Relaxed structures: InAl3P2As2

In InAl3P2As2, one P atom in 8 (next to 1 Al and 3 In) was replaced by Si, Se or Te. All runs used one cell of 32 atoms, in which the atoms and the lattice relaxed.

InAl3P2As2 (R3m), relaxed in r2SCAN+D3(BJ)-ATM:
{"group": "R3m", "cell": {"a": 4.006, "c": 39.233}, "sites": [["Al", "3a", 0, 0, 0.0013], ["Al", "3a", 0, 0, 0.4966], ["Al", "3a", 0, 0, 0.7511], ["As", "3a", 0, 0, 0.1838], ["As", "3a", 0, 0, 0.6887], ["In", "3a", 0, 0, 0.2507], ["P", "3a", 0, 0, 0.4362], ["P", "3a", 0, 0, 0.9415]]}

Si substituting for P (next to 1 Al and 3 In) in InAl3P2As2 (R3m), 1 in 8, spin-polarized, relaxed in r2SCAN:
{"group": "R3m", "cell": {"a": 8.024, "c": 39.716}, "sites": [["Al", "3a", 0, 0, 0.2489], ["Al", "3a", 0, 0, 0.5041], ["Al", "3a", 0, 0, 0.9964], ["Al", "9b", 0.0004, 0.5002, 0.9987], ["Al", "9b", 0.0005, 0.5003, 0.5038], ["Al", "9b", 0.0015, 0.5007, 0.2487], ["As", "3a", 0, 0, 0.3111], ["As", "3a", 0, 0, 0.8159], ["As", "9b", 0.0029, 0.5014, 0.3105], ["As", "9b", 0.1673, 0.3346, 0.1501], ["In", "3a", 0, 0, 0.7492], ["In", "9b", 0.0021, 0.5011, 0.7507], ["P", "3a", 0, 0, 0.5635], ["P", "9b", 0.0003, 0.5002, 0.5637], ["P", "9b", 0.0018, 0.5009, 0.0585], ["Si", "3a", 0, 0, 0.0568]]}

Si substituting for P (next to 1 Al and 3 In) in InAl3P2As2 (R3m), 1 in 8, spin-polarized, relaxed in PBEsol:
{"group": "R3m", "cell": {"a": 8.009, "c": 39.625}, "sites": [["Al", "3a", 0, 0, 0.2488], ["Al", "3a", 0, 0, 0.504], ["Al", "3a", 0, 0, 0.9963], ["Al", "9b", 0.0005, 0.5003, 0.9989], ["Al", "9b", 0.0007, 0.5004, 0.5037], ["Al", "9b", 0.0016, 0.5008, 0.2486], ["As", "3a", 0, 0, 0.3111], ["As", "3a", 0, 0, 0.8157], ["As", "9b", 0.0033, 0.5016, 0.3105], ["As", "9b", 0.1673, 0.3345, 0.15], ["In", "3a", 0, 0, 0.7491], ["In", "9b", 0.0027, 0.5013, 0.7507], ["P", "3a", 0, 0, 0.5635], ["P", "9b", 0.0004, 0.5002, 0.5638], ["P", "9b", 0.0022, 0.5011, 0.0587], ["Si", "3a", 0, 0, 0.0568]]}

Si substituting for P (next to 1 Al and 3 In) in InAl3P2As2 (R3m), 1 in 8, spin-polarized, relaxed in r2SCAN+D3(BJ)-ATM:
{"group": "R3m", "cell": {"a": 7.995, "c": 39.583}, "sites": [["Al", "3a", 0, 0, 0.0037], ["Al", "3a", 0, 0, 0.4959], ["Al", "3a", 0, 0, 0.7511], ["Al", "9b", 0.1669, 0.3338, 0.3346], ["Al", "9b", 0.167, 0.3339, 0.8296], ["Al", "9b", 0.1674, 0.3348, 0.0846], ["As", "3a", 0, 0, 0.1841], ["As", "3a", 0, 0, 0.6889], ["As", "9b", 0.0013, 0.5006, 0.1832], ["As", "9b", 0.1682, 0.3363, 0.0229], ["In", "3a", 0, 0, 0.2508], ["In", "9b", 0.1678, 0.3356, 0.5826], ["P", "3a", 0, 0, 0.4365], ["P", "9b", 0.1668, 0.3337, 0.7696], ["P", "9b", 0.1676, 0.3353, 0.2748], ["Si", "3a", 0, 0, 0.9432]]}

Se substituting for P (next to 1 Al and 3 In) in InAl3P2As2 (R3m), 1 in 8, relaxed in r2SCAN:
{"group": "R3m", "cell": {"a": 8.057, "c": 39.429}, "sites": [["Al", "3a", 0, 0, 0.2482], ["Al", "3a", 0, 0, 0.5042], ["Al", "3a", 0, 0, 0.9949], ["Al", "9b", 0.0001, 0.5, 0.2482], ["Al", "9b", 0.001, 0.5005, 0.5041], ["Al", "9b", 0.0012, 0.5006, 0.9978], ["As", "3a", 0, 0, 0.3108], ["As", "3a", 0, 0, 0.8167], ["As", "9b", 0.0004, 0.5002, 0.8171], ["As", "9b", 0.0021, 0.501, 0.3108], ["In", "3a", 0, 0, 0.7504], ["In", "9b", 0.1765, 0.353, 0.0844], ["P", "3a", 0, 0, 0.5641], ["P", "9b", 0.1667, 0.3333, 0.8973], ["P", "9b", 0.1685, 0.3369, 0.3912], ["Se", "3a", 0, 0, 0.0578]]}

Se substituting for P (next to 1 Al and 3 In) in InAl3P2As2 (R3m), 1 in 8, relaxed in PBEsol:
{"group": "R3m", "cell": {"a": 8.049, "c": 39.308}, "sites": [["Al", "3a", 0, 0, 0.248], ["Al", "3a", 0, 0, 0.5042], ["Al", "3a", 0, 0, 0.995], ["Al", "9b", 0.0012, 0.5006, 0.504], ["Al", "9b", 0.0017, 0.5009, 0.9979], ["Al", "9b", 0.1667, 0.3334, 0.5813], ["As", "3a", 0, 0, 0.3108], ["As", "3a", 0, 0, 0.8168], ["As", "9b", 0.0005, 0.5002, 0.8171], ["As", "9b", 0.0023, 0.5012, 0.3108], ["In", "3a", 0, 0, 0.7505], ["In", "9b", 0.1766, 0.3531, 0.0842], ["P", "3a", 0, 0, 0.5642], ["P", "9b", 0.1667, 0.3334, 0.8975], ["P", "9b", 0.1686, 0.3372, 0.3913], ["Se", "3a", 0, 0, 0.0581]]}

Se substituting for P (next to 1 Al and 3 In) in InAl3P2As2 (R3m), 1 in 8, relaxed in r2SCAN+D3(BJ)-ATM:
{"group": "R3m", "cell": {"a": 8.026, "c": 39.29}, "sites": [["Al", "3a", 0, 0, 0.0051], ["Al", "3a", 0, 0, 0.4958], ["Al", "3a", 0, 0, 0.7518], ["Al", "9b", 0.1667, 0.3335, 0.0852], ["Al", "9b", 0.1672, 0.3344, 0.8292], ["Al", "9b", 0.1673, 0.3345, 0.3356], ["As", "3a", 0, 0, 0.1832], ["As", "3a", 0, 0, 0.6892], ["As", "9b", 0.1669, 0.3339, 0.5162], ["As", "9b", 0.1677, 0.3353, 0.0225], ["In", "3a", 0, 0, 0.2496], ["In", "9b", 0.0199, 0.51, 0.2489], ["P", "3a", 0, 0, 0.4359], ["P", "9b", 0.0001, 0.5, 0.4359], ["P", "9b", 0.0038, 0.5019, 0.9422], ["Se", "3a", 0, 0, 0.9421]]}

Te substituting for P (next to 1 Al and 3 In) in InAl3P2As2 (R3m), 1 in 8, relaxed in r2SCAN:
{"group": "R3m", "cell": {"a": 8.076, "c": 39.729}, "sites": [["Al", "3a", 0, 0, 0.0089], ["Al", "3a", 0, 0, 0.4951], ["Al", "3a", 0, 0, 0.7517], ["Al", "9b", 0.1672, 0.3344, 0.0854], ["Al", "9b", 0.1674, 0.3349, 0.3355], ["Al", "9b", 0.1676, 0.3352, 0.8291], ["As", "3a", 0, 0, 0.1835], ["As", "3a", 0, 0, 0.6893], ["As", "9b", 0.0004, 0.5002, 0.182], ["As", "9b", 0.1691, 0.3383, 0.0233], ["In", "3a", 0, 0, 0.2499], ["In", "9b", 0.0344, 0.5172, 0.2474], ["P", "3a", 0, 0, 0.436], ["P", "9b", 0.0046, 0.5023, 0.9424], ["P", "9b", 0.1667, 0.3334, 0.7694], ["Te", "3a", 0, 0, 0.942]]}

Te substituting for P (next to 1 Al and 3 In) in InAl3P2As2 (R3m), 1 in 8, relaxed in PBEsol:
{"group": "R3m", "cell": {"a": 8.07, "c": 39.569}, "sites": [["Al", "3a", 0, 0, 0.2481], ["Al", "3a", 0, 0, 0.5048], ["Al", "3a", 0, 0, 0.9905], ["Al", "9b", 0.0015, 0.5007, 0.2477], ["Al", "9b", 0.0022, 0.5011, 0.5043], ["Al", "9b", 0.0022, 0.5011, 0.998], ["As", "3a", 0, 0, 0.3107], ["As", "3a", 0, 0, 0.8166], ["As", "9b", 0.0061, 0.503, 0.3101], ["As", "9b", 0.1668, 0.3336, 0.1513], ["In", "3a", 0, 0, 0.7503], ["In", "9b", 0.1827, 0.3655, 0.0858], ["P", "3a", 0, 0, 0.564], ["P", "9b", 0.1667, 0.3335, 0.8975], ["P", "9b", 0.1689, 0.3378, 0.3913], ["Te", "3a", 0, 0, 0.0576]]}

Te substituting for P (next to 1 Al and 3 In) in InAl3P2As2 (R3m), 1 in 8, relaxed in r2SCAN+D3(BJ)-ATM:
{"group": "R3m", "cell": {"a": 8.046, "c": 39.578}, "sites": [["Al", "3a", 0, 0, 0.2482], ["Al", "3a", 0, 0, 0.5049], ["Al", "3a", 0, 0, 0.991], ["Al", "9b", 0.0012, 0.5006, 0.2479], ["Al", "9b", 0.0016, 0.5008, 0.9978], ["Al", "9b", 0.0019, 0.501, 0.5043], ["As", "3a", 0, 0, 0.3107], ["As", "3a", 0, 0, 0.8165], ["As", "9b", 0.0051, 0.5026, 0.31], ["As", "9b", 0.1668, 0.3336, 0.1513], ["In", "3a", 0, 0, 0.7502], ["In", "9b", 0.1838, 0.3675, 0.0859], ["P", "3a", 0, 0, 0.564], ["P", "9b", 0, 0.5, 0.564], ["P", "9b", 0.169, 0.3381, 0.3909], ["Te", "3a", 0, 0, 0.058]]}

Te substituting for P (next to 1 Al and 3 In) in InAl3P2As2 (R3m), 1 in 8, relaxed in HSE06:
{"group": "R3m", "cell": {"a": 8.076, "c": 39.699}, "sites": [["Al", "3a", 0, 0, 0.2482], ["Al", "3a", 0, 0, 0.5045], ["Al", "3a", 0, 0, 0.9913], ["Al", "9b", 0.0009, 0.5005, 0.2479], ["Al", "9b", 0.0012, 0.5006, 0.5043], ["Al", "9b", 0.0013, 0.5007, 0.998], ["As", "3a", 0, 0, 0.3108], ["As", "3a", 0, 0, 0.8165], ["As", "9b", 0, 0.5, 0.8177], ["As", "9b", 0.0049, 0.5024, 0.3101], ["In", "3a", 0, 0, 0.7501], ["In", "9b", 0.1845, 0.3689, 0.0858], ["P", "3a", 0, 0, 0.5638], ["P", "9b", 0.0001, 0.5001, 0.5639], ["P", "9b", 0.1692, 0.3384, 0.3911], ["Te", "3a", 0, 0, 0.0583]]}
